Computed properties of Ca2GaTaN4 (P4mm)

Ca2GaTaN4 was built from Sr2GaVN4 (P4mm; itself made from SrTiN2 by substitution) by replacing V by Ta, then replacing Sr by Ca.

We optimised the atoms and lattice with plane-wave PBEsol in VASP, keeping the symmetry. We then ran the hybrid HSE06@PBE (GPAW) and r2SCAN+rVV10 (VASP) on the result. For comparison we relaxed it with the machine-learned potential MACE-MPA-0+D3(BJ).

Computing times, on virtual CPUs of a shared server
Method | k-points | One run
PBEsol (VASP) | 7×7×3 | not given
r2SCAN+rVV10 (VASP) | 7×7×3 | not given
HSE06@PBE (GPAW) | 4×4×2 | 3 min on 2 CPUs
MACE-MPA-0+D3(BJ) | n/a | under 1 s on 1 CPU
One run is the wall time to compute the 8-atom cell from scratch, at fixed geometry with those k-points, plus any analysis of its bands, orbitals and charges, which differs between methods.

A machine-learned potential finds that this structure, once disturbed, distorts and gains at least 61 meV per atom.

Tetragonal, P4mm (No. 99), with a = 3.796 Å, c = 7.749 Å
N 1a (0, 0, 0.841), 1b (1/2, 1/2, 0.151), 2c (0, 1/2, 0.502)
Ta 1a (0, 0, 0.595)
Ga 1b (1/2, 1/2, 0.392)
Ca 1a (0, 0, 0.150), 1b (1/2, 1/2, 0.866)

Ca has 5 N at 2.21 to 2.69 Å; Ta has 5 N at 1.90 to 2.03 Å; Ga has 5 N at 1.87 to 2.08 Å.

At 0 K, MACE-MPA-0+D3(BJ) finds it unstable against strain.

Property | Method and value
Band gap (eV) | PBEsol gives 0.74, HSE06@PBE gives 2.10, r2SCAN+rVV10 gives 1.17
Formation energy (eV/atom) | PBEsol gives −0.981, MACE-MPA-0+D3(BJ) gives −1.057
Volume per atom (Å³) | PBEsol gives 13.96, MACE-MPA-0+D3(BJ) gives 13.76

In PBEsol the gap is indirect; the valence edge is mainly N p; the conduction edge is mainly Ta d.